TiCd2 (P63/mmc)

The starting structure is that of TaZn2 (P6_3/mmc), with Ta replaced by Ti and Zn replaced by Cd.

PBEsol: plane-wave DFT (VASP), gave the structure
SevenNet-l3i5: machine-learned potential, relaxed for itself
LDA: plane-wave DFT (Quantum ESPRESSO), at the PBEsol geometry

Computing times, on virtual CPUs of a shared server
Method | k-points | One run
PBEsol (VASP) | 7×7×4 | not given
LDA (Quantum ESPRESSO) | 7×7×4 | 3.5 min on 12 CPUs
SevenNet-l3i5 | n/a | under 1 s on 1 CPU
One run is the wall time to compute the 12-atom cell from scratch, at fixed geometry with those k-points, plus any analysis of its bands, orbitals and charges, which differs between methods.

A machine-learned potential finds that this structure, once disturbed, distorts and gains at least 83 meV per atom. The density of states is a broadened average over interpolated bands, and can be 20% or more from the value at the Fermi level itself. Bulk TiCd2 was computed with parallel spins. At its relaxed geometry under PBEsol, one antiparallel start ends about 110 meV per magnetic atom higher, and no other order was tried.

The crystal is hexagonal (P63/mmc). Its primitive cell in fractional coordinates:
a, b, c = 5.536, 5.536, 8.775 Å; α, β, γ = 90°, 90°, 120°
Ti 0.3333 0.6667 0.4289
Ti 0.6667 0.3333 0.5711
Ti 0.6667 0.3333 0.9289
Ti 0.3333 0.6667 0.0711
Cd 0 0 0.5
Cd 0 0 0
Cd 0.8274 0.1726 0.25
Cd 0.8274 0.6548 0.25
Cd 0.3452 0.1726 0.25
Cd 0.1726 0.8274 0.75
Cd 0.1726 0.3452 0.75
Cd 0.6548 0.8274 0.75

At 0 K, SevenNet-l3i5 finds it unstable, with imaginary vibration at the zone centre (down to 30i cm⁻¹). In PBEsol it is unstable against its elements.

Formation energy (eV/atom): PBEsol gives 0.139, SevenNet-l3i5 gives 0.170
Spin moment per atom (μB): PBEsol gives 0.47, LDA gives 0.39
Volume per atom (Å³): PBEsol gives 19.41, SevenNet-l3i5 gives 21.10
Density of states within 0.4 eV of E_F (states/eV per atom): PBEsol gives 0.74, LDA gives 0.94

It has no band gap in PBEsol, and the states at the Fermi level are mainly Ti d.